Relaxed structures: Ni6GeSi

In Ni6GeSi, a fraction x of the Ge atoms was replaced by Al. Every composition used one cell of 16 atoms with 2 of these sites, and the atoms and the lattice relaxed.

Ni6AlSi (P4/mmm), spin-polarized, relaxed in PBE (VASP):
{"group": "P4/mmm", "cell": {"a": 3.539, "c": 7.063}, "sites": [["Al", "1a", 0, 0, 0], ["Ni", "1c", 0.5, 0.5, 0], ["Ni", "1d", 0.5, 0.5, 0.5], ["Ni", "4i", 0, 0.5, 0.2573], ["Si", "1b", 0, 0, 0.5]]}
